Relaxed structures: TaPd5Zn4

One point defect at a time was put into TaPd5Zn4: Zn vacancy (site 1 of 2); Ta vacancy. The perfect cell has 40 atoms. Its lattice was held, and the atoms relaxed.

TaPd5Zn4 (P4/mmm), relaxed in r2SCAN+D3(BJ):
{"group": "P4/mmm", "cell": {"a": 2.844, "c": 17.438}, "sites": [["Pd", "1d", 0.5, 0.5, 0.5], ["Pd", "2h", 0.5, 0.5, 0.1125], ["Pd", "2h", 0.5, 0.5, 0.3064], ["Ta", "1a", 0, 0, 0], ["Zn", "2g", 0, 0, 0.2102], ["Zn", "2g", 0, 0, 0.4033]]}

A neutral Zn vacancy (site 1 of 2) in TaPd5Zn4 (P4/mmm), 40-atom cell, relaxed in r2SCAN (doubtful: the cell, or its vacuum, may be too small for this result):
{"group": "I4mm", "cell": {"a": 5.717, "c": 35.136}, "sites": [["Pd", "8c", 0.2472, 0.2472, 0.1516], ["Pd", "8c", 0.2475, 0.2475, 0.0574], ["Pd", "8c", 0.2495, 0.2495, 0.7487], ["Pd", "8c", 0.2495, 0.2495, 0.4454], ["Pd", "8c", 0.25, 0.25, 0.8469], ["Ta", "2a", 0, 0, 0.0012], ["Ta", "2a", 0, 0, 0.5027], ["Ta", "4b", 0, 0.5, 0.0015], ["Zn", "2a", 0, 0, 0.1999], ["Zn", "2a", 0, 0, 0.2976], ["Zn", "2a", 0, 0, 0.3956], ["Zn", "2a", 0, 0, 0.6051], ["Zn", "2a", 0, 0, 0.6991], ["Zn", "2a", 0, 0, 0.7979], ["Zn", "2a", 0, 0, 0.8958], ["Zn", "4b", 0, 0.5, 0.1052], ["Zn", "4b", 0, 0.5, 0.2], ["Zn", "4b", 0, 0.5, 0.2977], ["Zn", "4b", 0, 0.5, 0.3957]]}

A neutral Zn vacancy (site 1 of 2) in TaPd5Zn4 (P4/mmm), 40-atom cell, relaxed in PBEsol (doubtful: the cell, or its vacuum, may be too small for this result):
{"group": "I4mm", "cell": {"a": 5.677, "c": 35.067}, "sites": [["Pd", "8c", 0.2469, 0.2469, 0.1514], ["Pd", "8c", 0.2475, 0.2475, 0.0572], ["Pd", "8c", 0.2495, 0.2495, 0.7486], ["Pd", "8c", 0.2495, 0.2495, 0.4458], ["Pd", "8c", 0.25, 0.25, 0.347], ["Ta", "2a", 0, 0, 0.0013], ["Ta", "2a", 0, 0, 0.5028], ["Ta", "4b", 0, 0.5, 0.0015], ["Zn", "2a", 0, 0, 0.1999], ["Zn", "2a", 0, 0, 0.2976], ["Zn", "2a", 0, 0, 0.3957], ["Zn", "2a", 0, 0, 0.6051], ["Zn", "2a", 0, 0, 0.699], ["Zn", "2a", 0, 0, 0.7978], ["Zn", "2a", 0, 0, 0.8959], ["Zn", "4b", 0, 0.5, 0.1051], ["Zn", "4b", 0, 0.5, 0.1999], ["Zn", "4b", 0, 0.5, 0.2977], ["Zn", "4b", 0, 0.5, 0.3958]]}

A neutral Zn vacancy (site 1 of 2) in TaPd5Zn4 (P4/mmm), 40-atom cell, relaxed in r2SCAN+D3(BJ) (doubtful: the cell, or its vacuum, may be too small for this result):
{"group": "I4mm", "cell": {"a": 5.687, "c": 34.875}, "sites": [["Pd", "8c", 0.2467, 0.2467, 0.1515], ["Pd", "8c", 0.247, 0.247, 0.0578], ["Pd", "8c", 0.2494, 0.2494, 0.7487], ["Pd", "8c", 0.2495, 0.2495, 0.4452], ["Pd", "8c", 0.25, 0.25, 0.3468], ["Ta", "2a", 0, 0, 0.0013], ["Ta", "2a", 0, 0, 0.5029], ["Ta", "4b", 0, 0.5, 0.0015], ["Zn", "2a", 0, 0, 0.2], ["Zn", "2a", 0, 0, 0.2976], ["Zn", "2a", 0, 0, 0.3955], ["Zn", "2a", 0, 0, 0.6053], ["Zn", "2a", 0, 0, 0.699], ["Zn", "2a", 0, 0, 0.7978], ["Zn", "2a", 0, 0, 0.8957], ["Zn", "4b", 0, 0.5, 0.1053], ["Zn", "4b", 0, 0.5, 0.2], ["Zn", "4b", 0, 0.5, 0.2977], ["Zn", "4b", 0, 0.5, 0.3956]]}

A neutral Ta vacancy in TaPd5Zn4 (P4/mmm), 40-atom cell, relaxed in r2SCAN (doubtful: the cell, or its vacuum, may be too small for this result):
{"group": "I4/mmm", "cell": {"a": 5.717, "c": 35.136}, "sites": [["Pd", "8f", 0.25, 0.25, 0.25], ["Pd", "16m", 0.2451, 0.2451, 0.0536], ["Pd", "16m", 0.2487, 0.2487, 0.3478], ["Ta", "2b", 0, 0, 0.5], ["Ta", "4c", 0, 0.5, 0], ["Zn", "4e", 0, 0, 0.1041], ["Zn", "4e", 0, 0, 0.2009], ["Zn", "4e", 0, 0, 0.2988], ["Zn", "4e", 0, 0, 0.3984], ["Zn", "8g", 0, 0.5, 0.1039], ["Zn", "8g", 0, 0.5, 0.2012]]}

A neutral Ta vacancy in TaPd5Zn4 (P4/mmm), 40-atom cell, relaxed in PBEsol (doubtful: the cell, or its vacuum, may be too small for this result):
{"group": "I4/mmm", "cell": {"a": 5.677, "c": 35.067}, "sites": [["Pd", "8f", 0.25, 0.25, 0.25], ["Pd", "16m", 0.2451, 0.2451, 0.0535], ["Pd", "16m", 0.2487, 0.2487, 0.3479], ["Ta", "2b", 0, 0, 0.5], ["Ta", "4c", 0, 0.5, 0], ["Zn", "4e", 0, 0, 0.1041], ["Zn", "4e", 0, 0, 0.2009], ["Zn", "4e", 0, 0, 0.2988], ["Zn", "4e", 0, 0, 0.3983], ["Zn", "8g", 0, 0.5, 0.1038], ["Zn", "8g", 0, 0.5, 0.2012]]}

A neutral Ta vacancy in TaPd5Zn4 (P4/mmm), 40-atom cell, relaxed in r2SCAN+D3(BJ) (doubtful: the cell, or its vacuum, may be too small for this result):
{"group": "I4/mmm", "cell": {"a": 5.687, "c": 34.875}, "sites": [["Pd", "8f", 0.25, 0.25, 0.25], ["Pd", "16m", 0.2449, 0.2449, 0.0539], ["Pd", "16m", 0.2487, 0.2487, 0.3477], ["Ta", "2b", 0, 0, 0.5], ["Ta", "4c", 0, 0.5, 0], ["Zn", "4e", 0, 0, 0.1043], ["Zn", "4e", 0, 0, 0.201], ["Zn", "4e", 0, 0, 0.2987], ["Zn", "4e", 0, 0, 0.3982], ["Zn", "8g", 0, 0.5, 0.104], ["Zn", "8g", 0, 0.5, 0.2013]]}
